Crystal record: Zn4Cu (I4/mmm)

This crystal was modelled from Au4Cu (I4/mmm) by replacing Au by Pt, then replacing Pt by Zn.

The geometry is from r2SCAN (our DFT code, 500 eV cutoff) under symmetry constraints. Values from the hybrid HSE06 (our DFT code), PBEsol (our DFT code) and the machine-learned potential MACE-MPA-0 follow a separate relaxation.

Computing times, on virtual CPUs of a shared AMD EPYC server
Method | k-points | One run
r2SCAN (our DFT code) | 14×14×14 | 62 s on 1 CPU
r2SCAN (VASP) | 14×14×14 | not given
PBEsol (our DFT code) | 14×14×14 | 44 s on 1 CPU
r2SCAN+SOC (our DFT code) | 14×14×14 | 64 s on 2 CPUs
HSE06 (our DFT code) | 11×11×11 | 26 s on 12 CPUs
MACE-MPA-0 | n/a | under 1 s on 1 CPU
One run is the wall time to compute the 5-atom cell from scratch, at fixed geometry with those k-points, plus any analysis of its bands, orbitals and charges, which differs between methods.

HSE06 tends to make a metal's bands too wide and its moments too large, so a GGA is often nearer to measurement. The density of states is a broadened average over interpolated bands, and can be 20% or more from the value at the Fermi level itself.

Property | Method and value
Formation energy (eV/atom) | r2SCAN gives −0.011, HSE06 gives −0.017, PBEsol gives −0.015, MACE-MPA-0 gives −0.031
Volume per atom (Å³) | r2SCAN gives 13.43, HSE06 gives 14.17, PBEsol gives 13.27, MACE-MPA-0 gives 14.03
Bulk modulus (GPa) | PBEsol gives 103, MACE-MPA-0 gives 76
Density of states at E_F (states/eV per atom) | r2SCAN gives 0.25, HSE06 gives 0.25, PBEsol gives 0.26
Highest phonon at Γ (cm⁻¹) | r2SCAN gives 202, HSE06 gives 185, PBEsol gives 204, MACE-MPA-0 gives 164

It has no band gap in r2SCAN. It has none in HSE06 either.

A sample of this composition has been made, with a cell that fits P63/mmc (quoted by Degtyareva et al., 2014).

At 0 K, r2SCAN finds no imaginary vibration at the zone centre.

The crystal is tetragonal (I4/mmm). Its primitive cell in extended XYZ format, in Å:
5
Lattice="0 -2.6946 0 -2.6946 0 0 1.3473 -1.3473 -9.2449" pbc="T T T"
Cu 0 0 0
Zn -1.347 -1.347 -5.579
Zn 0 -2.695 -3.666
Zn -1.347 -1.347 -1.746
Zn 0 -2.695 -7.499